MnCo2Sn (I4/mmm)

This crystal was derived from MnFe2Al (Fm-3m) by replacing Al by Sn, then replacing Fe by Co.

Method
We optimised the atoms and lattice with plane-wave PBEsol in VASP, keeping the symmetry.

Computing times, on virtual CPUs of a shared Intel Xeon server
Method | k-points | One run
PBEsol (VASP) | 9×9×6 | not given
PBEsol+DMFT (w2dynamics) | 12×12×12 | 11 min on 8 CPUs
One run is the wall time to compute the 8-atom cell from scratch, at fixed geometry with those k-points, plus any analysis of its bands, orbitals and charges, which differs between methods. DMFT's k-points and times are for primitive cells, which can have fewer atoms, and one run covers its bands and all the iterations of its loop.

The formation energy's elemental references include antiferromagnetic fcc Mn. The anisotropy is the energy with the spins across an axis, as a mean over such directions, less that with them along it. Here that axis is the magnetic structure's main axis of symmetry. It is the spin-orbit part alone, with no dipolar or shape energy, for a perfectly ordered crystal at 0 K, from the magnetic force theorem on a finer k-mesh than the one listed (in the first method, 16×16×10). In tests on 17 metals, PBEsol gave the measured sign for 16, but came within a factor of two for only 10. Bulk MnCo2Sn was computed with one antiparallel order, which can lower its symmetry. At its relaxed geometry under PBEsol, the parallel order ends about 65 meV per magnetic atom lower, so the moment, gap and stability given are not the ground state's.

Structure
The crystal is tetragonal (I4/mmm). Its 8-atom cell in POSCAR format:
MnCo2Sn
1.0
0 2.7934 2.7934
0 -2.7934 2.7934
6.5498 0 0
Sn Mn Co
2 2 4
Direct
0 0 0.5
0.5 0.5 0
0 0 0
0.5 0.5 0.5
0.5 0 0.25
0.5 0 0.75
0 0.5 0.75
0 0.5 0.25

Properties
Property | PBEsol
Formation energy (eV/atom) | −0.054
Volume per atom (Å³) | 12.78
Magnetocrystalline anisotropy (positive for an easy axis), in meV/atom | 0.102
Magnetocrystalline anisotropy per volume (positive for an easy axis), in MJ/m³ | 1.28

It has no band gap in PBEsol, and the states at the Fermi level are mainly Co d. The machine-learned potential MACE-MPA-0 has no result, as it relaxes the crystal to another structure. Dynamical mean-field theory (PBEsol+DMFT in w2dynamics; U = 7.3 eV and J = 0.88 eV on Co d; U = 6 eV and J = 0.76 eV on Mn d) describes the paramagnet at 600 K. Such results depend on U and J. The paramagnet is a bad metal, in which d electrons of Mn scatter too strongly to form quasiparticles, so it has no mass enhancement. It has unscreened d moments of up to 3.3 μB.

Experiment
A sample of this composition has been made, with a cell that fits Fm-3m (quoted by Westerholt et al., 2005).